Relaxed structures from a DFT study of La on W's site in WSe2 (P63/mmc)

They can include metastable forms and reference structures, such as a clean host or a free molecule. Learned potentials proposed many of the starting structures, and made any amorphous part.

A periodic cell (LaSe36W17, charge -1, atomic moments summing to 1.7 μB), relaxed in r2SCAN+rVV10:
54
Lattice="9.9001 0 0 4.95 8.5737 0 0 0 13.1509" pbc="T T T"
Se 1.877 0.828 1.508
Se 8.031 0.828 1.511
Se 9.904 4.076 1.512
Se 4.957 0.929 1.558
Se 8.284 6.691 1.582
Se 11.53 6.692 1.562
Se 3.273 3.798 1.657
Se 6.626 3.803 1.658
Se 4.954 6.694 1.656
W 3.41 1.84 3.284
W 6.488 1.848 3.286
La 9.898 1.904 3.283
W 4.94 4.757 3.285
W 8.248 4.881 3.287
W 11.547 4.891 3.286
W 6.696 7.56 3.283
W 9.907 7.628 3.285
W 13.099 7.551 3.284
Se 3.273 3.797 4.913
Se 6.626 3.802 4.912
Se 4.956 6.695 4.914
Se 4.957 0.928 5.012
Se 8.283 6.692 4.988
Se 11.531 6.691 5.008
Se 1.877 0.828 5.057
Se 8.033 0.828 5.057
Se 9.904 4.073 5.06
Se 3.299 1.905 8.199
Se 6.598 1.905 8.199
Se 9.899 1.904 8.195
Se 4.948 4.762 8.193
Se 8.246 4.762 8.198
Se 11.55 4.762 8.197
Se 6.597 7.62 8.199
Se 9.898 7.621 8.2
Se 13.2 7.621 8.197
W 1.655 0.958 9.86
W 4.955 0.959 9.86
W 8.256 0.958 9.859
W 3.308 3.816 9.859
W 6.601 3.816 9.86
W 9.905 3.815 9.858
W 4.954 6.669 9.859
W 8.253 6.672 9.859
W 11.557 6.672 9.858
Se 3.299 1.905 11.521
Se 6.6 1.904 11.521
Se 9.899 1.905 11.523
Se 4.949 4.761 11.525
Se 8.247 4.761 11.519
Se 11.55 4.762 11.519
Se 6.597 7.618 11.52
Se 9.899 7.618 11.518
Se 13.2 7.619 11.519

A periodic cell (LaSe36W17, charge +1), relaxed in r2SCAN+rVV10:
54
Lattice="9.9001 0 0 4.95 8.5737 0 0 0 13.1509" pbc="T T T"
Se 1.901 0.813 1.526
Se 8.023 0.821 1.54
Se 4.962 0.923 1.516
Se 9.906 4.1 1.52
Se 11.528 6.701 1.525
Se 8.3 6.699 1.577
Se 3.231 3.775 1.654
Se 6.636 3.797 1.673
Se 4.952 6.699 1.677
W 3.462 1.825 3.287
W 6.445 1.824 3.282
La 9.917 1.921 3.279
W 4.903 4.73 3.286
W 8.252 4.904 3.286
W 11.561 4.942 3.287
W 13.056 7.53 3.291
W 6.722 7.554 3.288
W 9.921 7.637 3.287
Se 3.233 3.775 4.92
Se 6.633 3.798 4.897
Se 4.954 6.701 4.898
Se 1.892 0.82 5.044
Se 8.028 0.826 5.029
Se 9.904 4.099 5.046
Se 8.299 6.701 4.998
Se 4.965 0.926 5.057
Se 11.525 6.7 5.051
Se 3.298 1.901 8.202
Se 6.599 1.903 8.201
Se 9.9 1.901 8.197
Se 4.948 4.761 8.197
Se 8.246 4.759 8.202
Se 11.549 4.76 8.2
Se 6.598 7.621 8.203
Se 9.899 7.621 8.203
Se 13.198 7.619 8.2
W 1.654 0.96 9.862
W 4.956 0.958 9.86
W 8.255 0.958 9.858
W 3.306 3.816 9.858
W 6.602 3.816 9.86
W 9.906 3.813 9.854
W 4.954 6.67 9.856
W 8.253 6.673 9.858
W 11.556 6.674 9.856
Se 3.298 1.905 11.517
Se 6.597 1.904 11.517
Se 9.896 1.907 11.52
Se 4.948 4.761 11.519
Se 8.249 4.762 11.513
Se 11.546 4.763 11.514
Se 6.594 7.619 11.515
Se 9.899 7.62 11.514
Se 13.199 7.621 11.515

A periodic cell (LaSe36W17, atomic moments summing to 0.8 μB), relaxed in r2SCAN+rVV10:
54
Lattice="9.9001 0 0 4.95 8.5737 0 0 0 13.1509" pbc="T T T"
Se 1.883 0.825 1.508
Se 8.032 0.831 1.524
Se 4.964 0.925 1.521
Se 9.904 4.079 1.515
Se 11.525 6.701 1.519
Se 8.284 6.687 1.587
Se 3.234 3.778 1.651
Se 6.611 3.801 1.664
Se 4.943 6.697 1.662
W 3.455 1.823 3.282
W 6.451 1.827 3.284
La 9.911 1.908 3.294
W 4.897 4.742 3.283
W 8.244 4.881 3.286
W 11.555 4.948 3.284
W 13.052 7.529 3.283
W 6.699 7.559 3.282
W 9.924 7.636 3.283
Se 3.233 3.775 4.915
Se 6.61 3.799 4.905
Se 4.944 6.697 4.905
Se 8.026 0.827 5.049
Se 4.963 0.923 5.045
Se 8.283 6.69 4.98
Se 11.526 6.699 5.048
Se 1.892 0.82 5.062
Se 9.903 4.085 5.062
Se 3.301 1.906 8.203
Se 6.599 1.906 8.201
Se 9.9 1.903 8.194
Se 4.949 4.762 8.192
Se 8.245 4.76 8.2
Se 11.551 4.761 8.201
Se 6.597 7.617 8.201
Se 9.898 7.62 8.203
Se 13.202 7.619 8.2
W 1.653 0.956 9.861
W 4.955 0.957 9.862
W 8.256 0.957 9.861
W 3.308 3.816 9.861
W 6.598 3.815 9.861
W 9.903 3.812 9.86
W 4.953 6.665 9.86
W 8.251 6.669 9.86
W 11.556 6.671 9.86
Se 3.3 1.905 11.52
Se 6.601 1.906 11.522
Se 9.9 1.904 11.527
Se 4.949 4.761 11.53
Se 8.246 4.76 11.52
Se 11.551 4.761 11.519
Se 6.596 7.616 11.52
Se 9.899 7.618 11.518
Se 13.202 7.619 11.52

A periodic cell (LaSe36W17, charge -2, atomic moments summing to 0.9 μB), relaxed in r2SCAN+rVV10:
54
Lattice="9.9001 0 0 4.95 8.5737 0 0 0 13.1509" pbc="T T T"
Se 1.875 0.834 1.495
Se 8.058 0.844 1.501
Se 4.974 0.929 1.55
Se 9.908 4.074 1.495
Se 8.271 6.687 1.614
Se 11.54 6.71 1.559
Se 3.253 3.786 1.666
Se 6.611 3.806 1.657
Se 4.949 6.676 1.656
W 3.418 1.813 3.285
W 6.501 1.851 3.284
La 9.909 1.912 3.284
W 4.925 4.746 3.285
W 8.253 4.838 3.284
W 11.528 4.909 3.285
W 6.657 7.584 3.286
W 9.921 7.638 3.285
W 13.114 7.563 3.286
Se 3.253 3.786 4.903
Se 6.612 3.805 4.91
Se 4.949 6.676 4.916
Se 4.975 0.928 5.019
Se 8.271 6.686 4.955
Se 11.541 6.708 5.012
Se 1.874 0.834 5.073
Se 8.06 0.843 5.068
Se 9.909 4.073 5.074
Se 3.3 1.905 8.197
Se 6.599 1.905 8.197
Se 9.899 1.905 8.193
Se 4.948 4.762 8.189
Se 8.245 4.761 8.196
Se 11.55 4.763 8.195
Se 6.596 7.619 8.197
Se 9.897 7.62 8.198
Se 13.2 7.622 8.194
W 1.655 0.957 9.859
W 4.955 0.958 9.86
W 8.257 0.958 9.859
W 3.308 3.816 9.859
W 6.599 3.816 9.859
W 9.905 3.816 9.859
W 4.953 6.667 9.859
W 8.252 6.672 9.859
W 11.556 6.673 9.858
Se 3.299 1.904 11.524
Se 6.601 1.904 11.525
Se 9.899 1.905 11.525
Se 4.948 4.761 11.529
Se 8.246 4.761 11.521
Se 11.55 4.763 11.521
Se 6.596 7.618 11.522
Se 9.898 7.618 11.521
Se 13.2 7.62 11.522

A periodic cell (LaSe36W17, charge -3), relaxed in r2SCAN+rVV10:
54
Lattice="9.9001 0 0 4.95 8.5737 0 0 0 13.1509" pbc="T T T"
Se 1.838 0.836 1.501
Se 8.034 0.833 1.499
Se 9.888 4.034 1.503
Se 4.941 0.932 1.595
Se 8.249 6.672 1.62
Se 11.524 6.678 1.6
Se 3.275 3.8 1.671
Se 6.596 3.802 1.656
Se 4.939 6.674 1.658
W 3.351 1.838 3.295
W 6.507 1.859 3.292
La 9.872 1.885 3.295
W 4.938 4.759 3.295
W 8.24 4.82 3.292
W 11.513 4.838 3.294
W 6.641 7.581 3.295
W 9.888 7.617 3.294
W 13.117 7.563 3.296
Se 3.274 3.798 4.919
Se 6.6 3.802 4.928
Se 4.941 6.674 4.934
Se 4.944 0.93 4.993
Se 8.25 6.671 4.966
Se 11.524 6.677 4.988
Se 1.84 0.832 5.089
Se 8.03 0.826 5.094
Se 9.887 4.038 5.085
Se 3.301 1.905 8.201
Se 6.599 1.906 8.203
Se 9.9 1.905 8.198
Se 4.949 4.763 8.193
Se 8.246 4.762 8.201
Se 11.551 4.763 8.198
Se 6.596 7.619 8.201
Se 9.898 7.621 8.201
Se 13.201 7.622 8.2
W 1.656 0.958 9.866
W 4.955 0.959 9.868
W 8.257 0.959 9.867
W 3.309 3.817 9.867
W 6.599 3.817 9.867
W 9.906 3.817 9.866
W 4.954 6.667 9.867
W 8.252 6.672 9.867
W 11.557 6.672 9.866
Se 3.299 1.905 11.535
Se 6.601 1.904 11.536
Se 9.901 1.905 11.534
Se 4.949 4.762 11.54
Se 8.247 4.761 11.532
Se 11.551 4.763 11.532
Se 6.597 7.619 11.533
Se 9.899 7.619 11.532
Se 13.2 7.62 11.532

A periodic cell (LaSe76W37, charge -1, atomic moments summing to 1.7 μB), relaxed in r2SCAN+rVV10:
114
Lattice="-11.5501 -8.5737 0 -13.2001 5.7158 0 -6.6001 0 -13.1509" pbc="T T T"
Se -18.157 -4.428 -11.621
Se -29.429 -2.067 -11.618
Se -26.286 -1.952 -11.552
Se -16.486 -1.783 -11.559
Se -8.494 0.81 -11.608
Se -24.705 -4.777 -11.534
Se -21.407 -4.779 -11.492
Se -14.907 -4.797 -11.482
Se -9.978 -1.969 -11.536
Se -23.062 -1.909 -11.532
Se -13.231 -1.941 -11.533
Se -19.821 -1.778 -11.55
Se -24.782 0.924 -11.536
Se -11.641 0.913 -11.547
Se -21.473 0.993 -11.534
Se -18.161 1.002 -11.531
Se -14.844 0.954 -11.543
Se -16.421 3.748 -11.543
Se -19.803 3.837 -11.506
W -14.69 -6.766 -9.862
La -18.121 -6.641 -9.863
W -26.343 -3.839 -9.862
W -23.068 -3.816 -9.863
W -13.225 -3.839 -9.862
W -19.82 -3.626 -9.863
W -16.498 -3.614 -9.862
W -24.706 -0.973 -9.863
W -11.604 -0.982 -9.863
W -8.348 -1.036 -9.863
W -21.456 -0.892 -9.863
W -18.15 -0.886 -9.863
W -14.844 -0.925 -9.862
W -10.031 1.833 -9.863
W -23.154 1.875 -9.863
W -19.819 1.938 -9.863
W -16.47 1.888 -9.863
W -13.222 1.895 -9.862
W -18.046 4.661 -9.863
Se -21.407 -4.78 -8.234
Se -14.907 -4.797 -8.242
Se -11.582 -4.792 -8.189
Se -26.286 -1.952 -8.172
Se -9.977 -1.968 -8.19
Se -23.062 -1.909 -8.194
Se -13.231 -1.941 -8.192
Se -19.821 -1.778 -8.175
Se -16.486 -1.782 -8.166
Se -11.64 0.912 -8.179
Se -21.473 0.993 -8.191
Se -18.161 1.002 -8.195
Se -14.844 0.954 -8.182
Se -16.421 3.749 -8.182
Se -19.803 3.838 -8.219
Se -13.154 3.796 -8.191
Se -16.23 -7.783 -8.108
Se -18.157 -4.429 -8.104
Se -8.494 0.81 -8.118
Se -18.149 -6.668 -4.963
Se -14.844 -6.668 -4.95
Se -19.805 -3.808 -4.953
Se -16.496 -3.809 -4.954
Se -13.199 -3.813 -4.95
Se -18.15 -0.952 -4.952
Se -14.848 -0.952 -4.95
Se -11.55 -0.953 -4.952
Se -8.249 -0.957 -4.955
Se -4.95 -0.957 -4.953
Se -19.801 1.905 -4.954
Se -16.501 1.905 -4.95
Se -13.201 1.907 -4.951
Se -9.904 1.908 -4.955
Se -11.548 -6.668 -4.942
Se -23.1 -3.808 -4.95
Se -9.903 -3.813 -4.949
Se -21.453 -0.953 -4.948
Se -14.85 4.765 -4.948
W -13.2 -7.621 -3.28
W -21.451 -4.763 -3.287
W -18.15 -4.762 -3.295
W -14.85 -4.762 -3.287
W -11.55 -4.763 -3.279
W -8.249 -4.762 -3.287
W -23.099 -1.906 -3.279
W -19.8 -1.905 -3.287
W -16.499 -1.906 -3.288
W -13.2 -1.906 -3.287
W -9.9 -1.905 -3.288
W -6.6 -1.907 -3.287
W -18.151 0.953 -3.287
W -14.85 0.953 -3.287
W -11.551 0.953 -3.288
W -8.25 0.953 -3.296
W -4.95 0.953 -3.294
W -16.5 3.81 -3.286
W -13.2 3.81 -3.286
Se -14.855 -6.667 -1.623
Se -11.55 -6.668 -1.611
Se -23.1 -3.815 -1.62
Se -19.798 -3.812 -1.625
Se -16.502 -3.812 -1.625
Se -13.204 -3.808 -1.62
Se -9.896 -3.808 -1.621
Se -6.601 -3.811 -1.621
Se -18.149 -0.953 -1.624
Se -14.851 -0.952 -1.624
Se -11.549 -0.952 -1.624
Se -4.95 -0.951 -1.625
Se -21.446 -0.95 -1.621
Se -8.249 -0.95 -1.628
Se -16.501 1.905 -1.623
Se -13.2 1.905 -1.621
Se -9.898 1.903 -1.627
Se -6.601 1.906 -1.632
Se -14.85 4.76 -1.62

A periodic cell (LaSe76W37, atomic moments summing to 0.8 μB), relaxed in r2SCAN+rVV10:
114
Lattice="-11.5501 -8.5737 0 -13.2001 5.7158 0 -6.6001 0 -13.1509" pbc="T T T"
Se -18.13 -4.435 -11.605
Se -29.407 -2.038 -11.607
Se -9.985 -1.971 -11.556
Se -19.798 -1.766 -11.553
Se -16.468 -1.775 -11.553
Se -8.517 0.802 -11.612
Se -11.643 0.921 -11.559
Se -16.39 3.762 -11.557
Se -24.681 -4.758 -11.535
Se -21.382 -4.774 -11.491
Se -14.87 -4.773 -11.496
Se -26.263 -1.932 -11.549
Se -23.036 -1.896 -11.538
Se -13.219 -1.926 -11.536
Se -24.757 0.934 -11.537
Se -21.446 1.009 -11.538
Se -18.146 1.02 -11.537
Se -14.834 0.972 -11.544
Se -19.787 3.885 -11.491
La -18.147 -6.66 -9.859
W -14.67 -6.727 -9.864
W -26.324 -3.827 -9.864
W -23.042 -3.8 -9.864
W -13.204 -3.826 -9.864
W -19.788 -3.612 -9.864
W -16.467 -3.621 -9.864
W -24.674 -0.961 -9.865
W -11.59 -0.971 -9.865
W -8.395 -1.044 -9.864
W -21.434 -0.88 -9.865
W -18.133 -0.866 -9.865
W -14.827 -0.907 -9.865
W -10.053 1.838 -9.864
W -23.128 1.888 -9.865
W -16.464 1.909 -9.865
W -13.207 1.913 -9.865
W -19.796 1.958 -9.864
W -17.981 4.688 -9.864
Se -21.382 -4.774 -8.237
Se -14.87 -4.773 -8.232
Se -11.556 -4.782 -8.192
Se -9.985 -1.972 -8.174
Se -26.262 -1.932 -8.18
Se -23.036 -1.896 -8.191
Se -13.219 -1.925 -8.193
Se -19.799 -1.765 -8.176
Se -16.468 -1.774 -8.176
Se -11.643 0.921 -8.17
Se -21.446 1.009 -8.192
Se -18.146 1.02 -8.192
Se -14.834 0.971 -8.185
Se -16.39 3.761 -8.172
Se -13.131 3.815 -8.193
Se -19.788 3.884 -8.237
Se -16.204 -7.756 -8.118
Se -18.13 -4.431 -8.12
Se -8.521 0.8 -8.113
Se -18.149 -6.668 -4.964
Se -14.843 -6.667 -4.951
Se -19.804 -3.808 -4.954
Se -16.495 -3.808 -4.955
Se -18.15 -0.953 -4.953
Se -14.848 -0.952 -4.951
Se -11.55 -0.953 -4.951
Se -8.25 -0.958 -4.955
Se -4.949 -0.957 -4.954
Se -19.801 1.906 -4.954
Se -16.5 1.904 -4.951
Se -13.201 1.907 -4.95
Se -9.905 1.908 -4.954
Se -11.548 -6.668 -4.942
Se -23.099 -3.807 -4.949
Se -13.198 -3.812 -4.95
Se -9.903 -3.813 -4.948
Se -21.452 -0.952 -4.948
Se -14.849 4.766 -4.949
W -13.199 -7.621 -3.281
W -21.45 -4.763 -3.288
W -18.149 -4.762 -3.296
W -14.85 -4.762 -3.288
W -11.55 -4.763 -3.28
W -8.249 -4.762 -3.287
W -23.098 -1.905 -3.28
W -19.799 -1.905 -3.288
W -16.499 -1.905 -3.289
W -13.2 -1.906 -3.287
W -9.9 -1.905 -3.288
W -6.6 -1.907 -3.289
W -18.151 0.953 -3.289
W -14.85 0.953 -3.288
W -11.551 0.953 -3.288
W -8.25 0.953 -3.297
W -4.949 0.953 -3.296
W -16.5 3.81 -3.288
W -13.199 3.811 -3.287
Se -14.856 -6.667 -1.625
Se -11.549 -6.669 -1.612
Se -23.099 -3.814 -1.621
Se -19.797 -3.811 -1.627
Se -16.501 -3.811 -1.626
Se -13.204 -3.809 -1.621
Se -9.896 -3.808 -1.622
Se -6.6 -3.811 -1.623
Se -21.444 -0.95 -1.622
Se -18.148 -0.953 -1.626
Se -14.851 -0.952 -1.625
Se -11.549 -0.952 -1.624
Se -4.95 -0.95 -1.628
Se -8.248 -0.95 -1.629
Se -16.501 1.904 -1.626
Se -13.2 1.907 -1.623
Se -9.898 1.903 -1.628
Se -6.601 1.906 -1.635
Se -14.851 4.759 -1.623

A periodic cell (LaSe76W37, charge -2, atomic moments summing to 0.8 μB), relaxed in r2SCAN+rVV10:
114
Lattice="-11.5501 -8.5737 0 -13.2001 5.7158 0 -6.6001 0 -13.1509" pbc="T T T"
Se -18.171 -4.47 -11.613
Se -29.457 -2.062 -11.614
Se -8.526 0.794 -11.617
Se -24.726 -4.785 -11.532
Se -21.437 -4.787 -11.499
Se -14.903 -4.795 -11.493
Se -26.313 -1.953 -11.544
Se -10 -1.981 -11.539
Se -23.077 -1.918 -11.532
Se -13.25 -1.944 -11.532
Se -19.837 -1.806 -11.541
Se -16.504 -1.81 -11.544
Se -24.795 0.913 -11.533
Se -14.867 0.946 -11.547
Se -11.658 0.907 -11.542
Se -21.485 0.982 -11.534
Se -18.178 0.988 -11.531
Se -16.442 3.743 -11.541
Se -19.823 3.836 -11.5
La -18.173 -6.678 -9.862
W -14.726 -6.745 -9.863
W -26.362 -3.847 -9.863
W -23.085 -3.824 -9.863
W -13.24 -3.845 -9.863
W -19.839 -3.672 -9.863
W -16.507 -3.667 -9.863
W -8.381 -1.05 -9.863
W -24.719 -0.986 -9.863
W -11.621 -0.993 -9.863
W -21.47 -0.902 -9.863
W -18.17 -0.897 -9.863
W -14.864 -0.926 -9.863
W -10.05 1.844 -9.863
W -23.168 1.867 -9.863
W -19.832 1.929 -9.863
W -16.489 1.877 -9.863
W -13.249 1.882 -9.863
W -18.06 4.666 -9.863
Se -21.437 -4.787 -8.227
Se -14.903 -4.795 -8.232
Se -11.594 -4.803 -8.193
Se -26.312 -1.953 -8.182
Se -10 -1.981 -8.186
Se -23.078 -1.918 -8.194
Se -13.25 -1.944 -8.194
Se -19.837 -1.805 -8.185
Se -16.505 -1.81 -8.182
Se -14.867 0.946 -8.179
Se -11.658 0.907 -8.184
Se -21.485 0.982 -8.192
Se -18.178 0.988 -8.195
Se -16.442 3.743 -8.185
Se -19.823 3.836 -8.226
Se -13.176 3.789 -8.194
Se -16.257 -7.778 -8.111
Se -18.171 -4.469 -8.113
Se -8.527 0.794 -8.108
Se -18.148 -6.668 -4.965
Se -14.843 -6.667 -4.953
Se -23.1 -3.807 -4.951
Se -19.804 -3.808 -4.955
Se -16.496 -3.809 -4.957
Se -13.197 -3.812 -4.951
Se -18.15 -0.952 -4.954
Se -14.847 -0.952 -4.952
Se -11.549 -0.953 -4.953
Se -8.249 -0.957 -4.956
Se -4.949 -0.956 -4.955
Se -19.8 1.905 -4.954
Se -16.5 1.905 -4.951
Se -13.2 1.907 -4.952
Se -9.903 1.909 -4.956
Se -14.849 4.766 -4.95
Se -11.548 -6.668 -4.943
Se -9.902 -3.813 -4.948
Se -21.452 -0.952 -4.949
W -13.199 -7.621 -3.28
W -21.451 -4.762 -3.287
W -18.15 -4.761 -3.296
W -14.85 -4.761 -3.288
W -11.55 -4.762 -3.279
W -8.248 -4.762 -3.286
W -23.099 -1.905 -3.278
W -19.8 -1.905 -3.287
W -16.499 -1.905 -3.289
W -13.199 -1.905 -3.287
W -9.899 -1.905 -3.287
W -6.599 -1.907 -3.287
W -18.151 0.952 -3.288
W -14.849 0.953 -3.287
W -11.55 0.953 -3.288
W -8.25 0.953 -3.297
W -4.949 0.953 -3.294
W -16.5 3.811 -3.287
W -13.2 3.811 -3.287
Se -14.855 -6.666 -1.622
Se -11.55 -6.668 -1.609
Se -23.1 -3.814 -1.618
Se -19.797 -3.812 -1.624
Se -16.502 -3.811 -1.624
Se -13.204 -3.808 -1.619
Se -9.896 -3.807 -1.618
Se -6.599 -3.81 -1.62
Se -21.445 -0.95 -1.618
Se -18.148 -0.953 -1.624
Se -14.85 -0.952 -1.623
Se -11.549 -0.952 -1.622
Se -8.248 -0.949 -1.626
Se -4.949 -0.95 -1.624
Se -16.501 1.905 -1.623
Se -13.199 1.906 -1.621
Se -9.898 1.903 -1.626
Se -6.6 1.907 -1.632
Se -14.85 4.76 -1.619

A periodic cell (LaSe76W37, charge -3), relaxed in r2SCAN+rVV10:
114
Lattice="-11.5501 -8.5737 0 -13.2001 5.7158 0 -6.6001 0 -13.1509" pbc="T T T"
Se -18.165 -4.491 -11.636
Se -29.474 -2.052 -11.634
Se -8.506 0.802 -11.635
Se -24.728 -4.784 -11.53
Se -21.434 -4.785 -11.497
Se -14.894 -4.792 -11.495
Se -9.986 -1.971 -11.538
Se -26.33 -1.946 -11.538
Se -23.08 -1.919 -11.529
Se -13.243 -1.94 -11.53
Se -19.83 -1.824 -11.537
Se -16.503 -1.831 -11.541
Se -24.788 0.915 -11.529
Se -14.863 0.945 -11.542
Se -11.641 0.912 -11.538
Se -21.479 0.977 -11.529
Se -18.171 0.981 -11.528
Se -19.818 3.834 -11.496
Se -16.448 3.753 -11.539
La -18.169 -6.678 -9.861
W -14.744 -6.728 -9.861
W -26.366 -3.844 -9.862
W -23.086 -3.825 -9.862
W -13.234 -3.842 -9.862
W -19.833 -3.69 -9.862
W -16.497 -3.688 -9.862
W -24.722 -0.988 -9.862
W -11.613 -0.991 -9.862
W -8.37 -1.046 -9.862
W -21.464 -0.909 -9.862
W -18.164 -0.908 -9.862
W -14.865 -0.931 -9.863
W -23.161 1.873 -9.862
W -19.824 1.923 -9.862
W -16.486 1.883 -9.863
W -13.241 1.882 -9.862
W -10.034 1.85 -9.862
W -18.065 4.675 -9.862
Se -21.434 -4.785 -8.227
Se -14.894 -4.791 -8.228
Se -11.587 -4.801 -8.195
Se -9.986 -1.971 -8.185
Se -26.329 -1.946 -8.186
Se -23.079 -1.919 -8.194
Se -13.243 -1.94 -8.195
Se -19.829 -1.824 -8.187
Se -16.503 -1.831 -8.183
Se -14.863 0.944 -8.183
Se -11.641 0.912 -8.186
Se -21.479 0.978 -8.194
Se -18.17 0.981 -8.197
Se -19.818 3.833 -8.228
Se -16.448 3.753 -8.185
Se -13.178 3.789 -8.194
Se -16.273 -7.769 -8.089
Se -18.164 -4.489 -8.087
Se -8.508 0.801 -8.086
Se -18.149 -6.668 -4.965
Se -14.846 -6.667 -4.954
Se -23.1 -3.808 -4.952
Se -19.806 -3.809 -4.954
Se -16.497 -3.809 -4.957
Se -13.198 -3.812 -4.952
Se -18.151 -0.953 -4.953
Se -14.848 -0.952 -4.952
Se -11.549 -0.954 -4.954
Se -8.248 -0.957 -4.955
Se -4.951 -0.955 -4.955
Se -19.8 1.905 -4.954
Se -16.501 1.905 -4.951
Se -13.2 1.906 -4.953
Se -9.902 1.91 -4.956
Se -14.85 4.766 -4.952
Se -11.549 -6.668 -4.944
Se -9.902 -3.812 -4.95
Se -21.453 -0.953 -4.949
W -13.2 -7.621 -3.281
W -21.452 -4.762 -3.284
W -18.15 -4.761 -3.295
W -14.85 -4.761 -3.288
W -11.55 -4.763 -3.279
W -8.248 -4.762 -3.287
W -23.099 -1.906 -3.279
W -19.801 -1.905 -3.286
W -16.499 -1.906 -3.289
W -13.199 -1.906 -3.286
W -9.899 -1.905 -3.288
W -6.598 -1.907 -3.286
W -18.151 0.953 -3.287
W -14.849 0.954 -3.287
W -11.55 0.953 -3.29
W -8.249 0.952 -3.296
W -4.949 0.953 -3.294
W -16.5 3.811 -3.287
W -13.2 3.81 -3.288
Se -14.854 -6.666 -1.622
Se -11.55 -6.668 -1.61
Se -23.102 -3.813 -1.618
Se -19.798 -3.812 -1.622
Se -16.502 -3.811 -1.623
Se -13.204 -3.81 -1.619
Se -9.896 -3.809 -1.619
Se -6.6 -3.811 -1.619
Se -18.148 -0.953 -1.623
Se -14.85 -0.952 -1.623
Se -11.549 -0.952 -1.622
Se -8.248 -0.95 -1.625
Se -4.949 -0.95 -1.622
Se -21.447 -0.95 -1.618
Se -16.5 1.905 -1.623
Se -13.199 1.906 -1.621
Se -9.898 1.903 -1.626
Se -6.6 1.906 -1.631
Se -14.849 4.76 -1.62

A periodic cell (LaSe36W17, charge +1), relaxed in HSE06:
54
Lattice="9.9001 0 0 4.95 8.5737 0 0 0 13.1509" pbc="T T T"
Se 1.903 0.805 1.538
Se 4.958 0.923 1.529
Se 9.9 4.109 1.536
Se 11.525 6.698 1.535
Se 8.012 0.816 1.553
Se 8.302 6.701 1.571
Se 3.237 3.779 1.671
Se 6.637 3.798 1.681
Se 4.953 6.701 1.682
W 3.465 1.822 3.286
W 6.44 1.823 3.284
La 9.92 1.923 3.279
W 4.917 4.739 3.286
W 8.243 4.928 3.286
W 11.56 4.949 3.287
W 6.738 7.534 3.285
W 13.052 7.524 3.289
W 9.919 7.635 3.286
Se 3.238 3.777 4.902
Se 6.635 3.797 4.891
Se 4.955 6.702 4.891
Se 1.898 0.808 5.029
Se 8.016 0.818 5.015
Se 4.96 0.923 5.043
Se 9.899 4.105 5.033
Se 8.302 6.701 5.001
Se 11.523 6.696 5.038
Se 3.299 1.904 8.212
Se 6.599 1.905 8.21
Se 9.9 1.903 8.206
Se 4.949 4.762 8.206
Se 8.246 4.761 8.211
Se 11.551 4.761 8.21
Se 6.598 7.62 8.212
Se 9.9 7.622 8.212
Se 13.2 7.62 8.21
W 1.653 0.958 9.861
W 4.955 0.957 9.86
W 8.255 0.957 9.859
W 3.306 3.815 9.859
W 6.601 3.816 9.86
W 9.904 3.813 9.856
W 4.954 6.669 9.857
W 8.253 6.672 9.858
W 11.555 6.673 9.857
Se 3.299 1.906 11.507
Se 6.598 1.905 11.507
Se 9.898 1.906 11.512
Se 4.949 4.762 11.511
Se 8.248 4.762 11.505
Se 11.549 4.763 11.505
Se 6.596 7.619 11.507
Se 9.9 7.62 11.505
Se 13.2 7.62 11.506

A periodic cell (LaSe36W17, net moment 1 μB), relaxed in HSE06:
54
Lattice="9.9001 0 0 4.95 8.5737 0 0 0 13.1509" pbc="T T T"
Se 1.891 0.818 1.521
Se 8.022 0.825 1.536
Se 4.962 0.922 1.537
Se 9.902 4.092 1.525
Se 11.523 6.701 1.537
Se 8.284 6.689 1.594
Se 3.239 3.78 1.666
Se 6.613 3.8 1.676
Se 4.943 6.694 1.675
W 3.448 1.823 3.283
W 6.452 1.828 3.284
La 9.906 1.909 3.292
W 4.904 4.742 3.284
W 8.241 4.885 3.286
W 11.552 4.94 3.284
W 13.056 7.531 3.283
W 6.699 7.555 3.283
W 9.918 7.633 3.284
Se 3.239 3.779 4.901
Se 6.612 3.799 4.893
Se 4.944 6.694 4.893
Se 1.897 0.815 5.049
Se 8.017 0.821 5.037
Se 4.961 0.921 5.03
Se 8.283 6.691 4.973
Se 11.524 6.7 5.031
Se 9.902 4.096 5.051
Se 3.301 1.905 8.213
Se 6.599 1.905 8.213
Se 9.9 1.903 8.207
Se 4.949 4.761 8.206
Se 8.246 4.761 8.212
Se 11.551 4.761 8.212
Se 6.597 7.617 8.213
Se 9.898 7.62 8.214
Se 13.202 7.619 8.212
W 1.654 0.957 9.861
W 4.956 0.958 9.861
W 8.257 0.958 9.861
W 3.308 3.816 9.861
W 6.6 3.815 9.861
W 9.905 3.813 9.86
W 4.954 6.667 9.86
W 8.253 6.67 9.861
W 11.557 6.672 9.86
Se 3.3 1.905 11.509
Se 6.601 1.905 11.51
Se 9.9 1.904 11.514
Se 4.949 4.761 11.515
Se 8.246 4.76 11.508
Se 11.551 4.761 11.508
Se 6.597 7.617 11.509
Se 9.899 7.618 11.507
Se 13.201 7.619 11.508
